Relaxed structures: Ti2AlN

One point defect at a time was put into Ti2AlN: Ti vacancy; Al-on-Ti antisite; O interstitial. The perfect cell has 32 atoms. Its lattice was held, and the atoms relaxed.

A neutral Ti vacancy in Ti2AlN (P63/mmc), 32-atom cell, relaxed in r2SCAN (VASP):
{"group": "P3m1", "cell": {"a": 5.961, "c": 13.615}, "sites": [["Al", "1a", 0, 0, 0.7521], ["Al", "1c", "2/3", "1/3", 0.2484], ["Al", "3d", 0.0047, 0.5023, 0.751], ["Al", "3d", 0.1639, 0.3277, 0.2482], ["N", "1b", "1/3", "2/3", 0.003], ["N", "1b", "1/3", "2/3", 0.5007], ["N", "3d", 0.3339, 0.1669, 0.5], ["N", "3d", 0.3461, 0.1731, 0.9971], ["Ti", "1a", 0, 0, 0.415], ["Ti", "1c", "2/3", "1/3", 0.5873], ["Ti", "1c", "2/3", "1/3", 0.9102], ["Ti", "3d", 0.0006, 0.5003, 0.4145], ["Ti", "3d", 0.1635, 0.327, 0.9195], ["Ti", "3d", 0.1668, 0.3336, 0.5863], ["Ti", "3d", 0.5024, 0.0048, 0.0829]]}

A neutral Al-on-Ti antisite in Ti2AlN (P63/mmc), 32-atom cell, relaxed in r2SCAN (VASP):
{"group": "P3m1", "cell": {"a": 5.961, "c": 13.615}, "sites": [["Al", "1a", 0, 0, 0.0854], ["Al", "1a", 0, 0, 0.7501], ["Al", "1c", "2/3", "1/3", 0.2488], ["Al", "3d", 0.1652, 0.3305, 0.2502], ["Al", "3d", 0.5003, 0.0006, 0.7502], ["N", "1b", "1/3", "2/3", 0.0004], ["N", "1b", "1/3", "2/3", 0.5002], ["N", "3d", 0.3276, 0.1638, 0.0021], ["N", "3d", 0.3336, 0.1668, 0.4995], ["Ti", "1a", 0, 0, 0.4137], ["Ti", "1c", "2/3", "1/3", 0.5857], ["Ti", "1c", "2/3", "1/3", 0.9148], ["Ti", "3d", 0.0002, 0.5001, 0.0849], ["Ti", "3d", "1/6", 0.3333, 0.5857], ["Ti", "3d", 0.1674, 0.3348, 0.9141], ["Ti", "3d", 0.5001, 0.0002, 0.4135]]}

A neutral O interstitial in Ti2AlN (P63/mmc), 32-atom cell, relaxed in r2SCAN (VASP):
{"group": "P-6m2", "cell": {"a": 5.961, "c": 13.615}, "sites": [["Al", "1c", "1/3", "2/3", 0], ["Al", "1f", "2/3", "1/3", 0.5], ["Al", "3j", 0.3334, 0.1667, 0], ["Al", "3k", 0.1541, 0.3082, 0.5], ["N", "2g", 0, 0, 0.2489], ["N", "6n", 0.0019, 0.5009, 0.2495], ["O", "1d", "1/3", "2/3", 0.5], ["Ti", "2h", "1/3", "2/3", 0.3397], ["Ti", "2i", "2/3", "1/3", 0.1646], ["Ti", "6n", 0.167, 0.334, 0.1641], ["Ti", "6n", 0.3321, 0.166, 0.3346]]}

A neutral O interstitial in Ti2AlN (P63/mmc), 32-atom cell, relaxed in PBEsol (VASP):
{"group": "P-6m2", "cell": {"a": 5.931, "c": 13.53}, "sites": [["Al", "1c", "1/3", "2/3", 0], ["Al", "1f", "2/3", "1/3", 0.5], ["Al", "3j", 0.3332, 0.1666, 0], ["Al", "3k", 0.1532, 0.3063, 0.5], ["N", "2g", 0, 0, 0.2489], ["N", "6n", 0.002, 0.501, 0.2498], ["O", "1d", "1/3", "2/3", 0.5], ["Ti", "2h", "1/3", "2/3", 0.3392], ["Ti", "2i", "2/3", "1/3", 0.1654], ["Ti", "6n", 0.167, 0.3341, 0.1649], ["Ti", "6n", 0.3324, 0.1662, 0.3339]]}
